Relaxed structures: Sr2SbBr

In Sr2SbBr, a fraction x of the Sb atoms was replaced by As. Every composition used one cell of 8 atoms with 2 of these sites, and the atoms and the lattice relaxed.

Sr2SbBr (I41/amd), relaxed in PBEsol (GPAW):
{"group": "I4_1/amd", "origin": 2, "cell": {"a": 6.478, "c": 13.311}, "sites": [["Br", "4a", 0, 0.25, 0.875], ["Sb", "4b", 0, 0.25, 0.375], ["Sr", "8e", 0, 0.25, 0.1343]]}

Sr2SbBr (I41/amd), relaxed in r2SCAN (VASP):
{"group": "I4_1/amd", "origin": 2, "cell": {"a": 6.561, "c": 13.607}, "sites": [["Br", "4a", 0, 0.25, 0.875], ["Sb", "4b", 0, 0.25, 0.375], ["Sr", "8e", 0, 0.25, 0.1369]]}

Sr2SbBr (I41/amd), relaxed in SOGGA (VASP):
{"group": "I4_1/amd", "origin": 2, "cell": {"a": 6.465, "c": 13.222}, "sites": [["Br", "4a", 0, 0.25, 0.875], ["Sb", "4b", 0, 0.25, 0.375], ["Sr", "8e", 0, 0.25, 0.1329]]}

Sr2SbBr (I41/amd), relaxed in vdW-DF2 (SIESTA):
{"group": "I4_1/amd", "origin": 2, "cell": {"a": 6.676, "c": 13.752}, "sites": [["Br", "4a", 0, 0.25, 0.875], ["Sb", "4b", 0, 0.25, 0.375], ["Sr", "8e", 0, 0.25, 0.1363]]}

Sr4SbAsBr2 (I-4m2), relaxed in PBEsol (GPAW):
{"group": "I-4m2", "cell": {"a": 6.357, "c": 13.207}, "sites": [["As", "2d", 0, 0.5, 0.75], ["Br", "2a", 0, 0, 0], ["Br", "2c", 0, 0.5, 0.25], ["Sb", "2b", 0, 0, 0.5], ["Sr", "4e", 0, 0, 0.2576], ["Sr", "4f", 0, 0.5, 0.5218]]}

Sr4SbAsBr2 (I-4m2), relaxed in SOGGA (VASP):
{"group": "I-4m2", "cell": {"a": 6.342, "c": 13.113}, "sites": [["As", "2d", 0, 0.5, 0.75], ["Br", "2a", 0, 0, 0], ["Br", "2c", 0, 0.5, 0.25], ["Sb", "2b", 0, 0, 0.5], ["Sr", "4e", 0, 0, 0.2564], ["Sr", "4f", 0, 0.5, 0.5205]]}

Sr4SbAsBr2 (I-4m2), relaxed in vdW-DF2 (SIESTA):
{"group": "I-4m2", "cell": {"a": 6.551, "c": 13.637}, "sites": [["As", "2d", 0, 0.5, 0.75], ["Br", "2a", 0, 0, 0], ["Br", "2c", 0, 0.5, 0.25], ["Sb", "2b", 0, 0, 0.5], ["Sr", "4e", 0, 0, 0.2595], ["Sr", "4f", 0, 0.5, 0.5246]]}

Sr2AsBr (I41/amd), relaxed in PBEsol (GPAW):
{"group": "I4_1/amd", "origin": 2, "cell": {"a": 6.238, "c": 12.977}, "sites": [["As", "4b", 0, 0.25, 0.375], ["Br", "4a", 0, 0.25, 0.875], ["Sr", "8e", 0, 0.25, 0.1427]]}

Sr2AsBr (I41/amd), relaxed in r2SCAN (VASP):
{"group": "I4_1/amd", "origin": 2, "cell": {"a": 6.304, "c": 13.199}, "sites": [["As", "4b", 0, 0.25, 0.375], ["Br", "4a", 0, 0.25, 0.875], ["Sr", "8e", 0, 0.25, 0.1448]]}

Sr2AsBr (I41/amd), relaxed in SOGGA (VASP):
{"group": "I4_1/amd", "origin": 2, "cell": {"a": 6.219, "c": 12.886}, "sites": [["As", "4b", 0, 0.25, 0.375], ["Br", "4a", 0, 0.25, 0.875], ["Sr", "8e", 0, 0.25, 0.1415]]}
